Relaxed structures: YN

In YN, one Y atom in 16 was replaced by Cr, Ce or Au. All runs used one cell of 32 atoms, in which the atoms and the lattice relaxed.

YN (Fm-3m), relaxed in PBEsol (our DFT code):
{"group": "Fm-3m", "cell": {"a": 4.857}, "sites": [["N", "4b", 0, 0, 0.5], ["Y", "4a", 0, 0, 0]]}

YN (Fm-3m), relaxed in TM (VASP):
{"group": "Fm-3m", "cell": {"a": 4.887}, "sites": [["N", "4b", 0, 0, 0.5], ["Y", "4a", 0, 0, 0]]}

YN (Fm-3m), relaxed in HISS (our DFT code):
{"group": "Fm-3m", "cell": {"a": 4.874}, "sites": [["N", "4b", 0, 0, 0.5], ["Y", "4a", 0, 0, 0]]}

YN (Fm-3m), relaxed in optB88-vdW (SIESTA):
{"group": "Fm-3m", "cell": {"a": 4.907}, "sites": [["N", "4b", 0, 0, 0.5], ["Y", "4a", 0, 0, 0]]}

Cr substituting for Y in YN (Fm-3m), 1 in 16, spin-polarized, relaxed in PBEsol (our DFT code):
{"group": "Im-3m", "cell": {"a": 9.628}, "sites": [["Cr", "2a", 0, 0, 0], ["N", "8c", 0.25, 0.25, 0.25], ["N", "12d", 0, 0.25, 0.5], ["N", "12e", 0, 0, 0.2405], ["Y", "6b", 0, 0, 0.5], ["Y", "24h", 0, 0.2476, 0.2476]]}

Cr substituting for Y in YN (Fm-3m), 1 in 16, spin-polarized, relaxed in r2SCAN (our DFT code):
{"group": "Im-3m", "cell": {"a": 9.715}, "sites": [["Cr", "2a", 0, 0, 0], ["N", "8c", 0.25, 0.25, 0.25], ["N", "12d", 0, 0.25, 0.5], ["N", "12e", 0, 0, 0.2422], ["Y", "6b", 0, 0, 0.5], ["Y", "24h", 0, 0.2477, 0.2477]]}

Cr substituting for Y in YN (Fm-3m), 1 in 16, spin-polarized, relaxed in TM (VASP):
{"group": "Im-3m", "cell": {"a": 9.694}, "sites": [["Cr", "2a", 0, 0, 0], ["N", "8c", 0.25, 0.25, 0.25], ["N", "12d", 0, 0.25, 0.5], ["N", "12e", 0, 0, 0.2416], ["Y", "6b", 0, 0, 0.5], ["Y", "24h", 0, 0.2476, 0.2476]]}

Cr substituting for Y in YN (Fm-3m), 1 in 16, spin-polarized, relaxed in HSE06 (our DFT code):
{"group": "Im-3m", "cell": {"a": 9.688}, "sites": [["Cr", "2a", 0, 0, 0], ["N", "8c", 0.25, 0.25, 0.25], ["N", "12d", 0, 0.25, 0.5], ["N", "12e", 0, 0, 0.2422], ["Y", "6b", 0, 0, 0.5], ["Y", "24h", 0, 0.2477, 0.2477]]}

Cr substituting for Y in YN (Fm-3m), 1 in 16, spin-polarized, relaxed in HISS (our DFT code):
{"group": "Im-3m", "cell": {"a": 9.675}, "sites": [["Cr", "2a", 0, 0, 0], ["N", "8c", 0.25, 0.25, 0.25], ["N", "12d", 0, 0.25, 0.5], ["N", "12e", 0, 0, 0.2419], ["Y", "6b", 0, 0, 0.5], ["Y", "24h", 0, 0.2476, 0.2476]]}

Ce substituting for Y in YN (Fm-3m), 1 in 16, spin-polarized, relaxed in PBEsol (our DFT code):
{"group": "Im-3m", "cell": {"a": 9.724}, "sites": [["Ce", "2a", 0, 0, 0], ["N", "8c", 0.25, 0.25, 0.25], ["N", "12d", 0, 0.25, 0.5], ["N", "12e", 0, 0, 0.2479], ["Y", "6b", 0, 0, 0.5], ["Y", "24h", 0, 0.2513, 0.2513]]}

Ce substituting for Y in YN (Fm-3m), 1 in 16, spin-polarized, relaxed in r2SCAN (our DFT code):
{"group": "Im-3m", "cell": {"a": 9.807}, "sites": [["Ce", "2a", 0, 0, 0], ["N", "8c", 0.25, 0.25, 0.25], ["N", "12d", 0, 0.25, 0.5], ["N", "12e", 0, 0, 0.2494], ["Y", "6b", 0, 0, 0.5], ["Y", "24h", 0, 0.2512, 0.2512]]}

Ce substituting for Y in YN (Fm-3m), 1 in 16, spin-polarized, relaxed in TM (VASP):
{"group": "Im-3m", "cell": {"a": 9.784}, "sites": [["Ce", "2a", 0, 0, 0], ["N", "8c", 0.25, 0.25, 0.25], ["N", "12d", 0, 0.25, 0.5], ["N", "12e", 0, 0, 0.248], ["Y", "6b", 0, 0, 0.5], ["Y", "24h", 0, 0.2512, 0.2512]]}

Au substituting for Y in YN (Fm-3m), 1 in 16, relaxed in PBEsol (our DFT code):
{"group": "Im-3m", "cell": {"a": 9.682}, "sites": [["Au", "2a", 0, 0, 0], ["N", "8c", 0.25, 0.25, 0.25], ["N", "12d", 0, 0.25, 0.5], ["N", "12e", 0, 0, 0.2604], ["Y", "6b", 0, 0, 0.5], ["Y", "24h", 0, 0.2487, 0.2487]]}

Au substituting for Y in YN (Fm-3m), 1 in 16, relaxed in r2SCAN (our DFT code):
{"group": "Im-3m", "cell": {"a": 9.761}, "sites": [["Au", "2a", 0, 0, 0], ["N", "8c", 0.25, 0.25, 0.25], ["N", "12d", 0, 0.25, 0.5], ["N", "12e", 0, 0, 0.2605], ["Y", "6b", 0, 0, 0.5], ["Y", "24h", 0, 0.2488, 0.2488]]}

Au substituting for Y in YN (Fm-3m), 1 in 16, relaxed in TM (VASP):
{"group": "Im-3m", "cell": {"a": 9.744}, "sites": [["Au", "2a", 0, 0, 0], ["N", "8c", 0.25, 0.25, 0.25], ["N", "12d", 0, 0.25, 0.5], ["N", "12e", 0, 0, 0.2606], ["Y", "6b", 0, 0, 0.5], ["Y", "24h", 0, 0.2487, 0.2487]]}

Au substituting for Y in YN (Fm-3m), 1 in 16, relaxed in optB88-vdW (SIESTA):
{"group": "Im-3m", "cell": {"a": 9.789}, "sites": [["Au", "2a", 0, 0, 0], ["N", "8c", 0.25, 0.25, 0.25], ["N", "12d", 0, 0.25, 0.5], ["N", "12e", 0, 0, 0.2617], ["Y", "6b", 0, 0, 0.5], ["Y", "24h", 0, 0.2488, 0.2488]]}
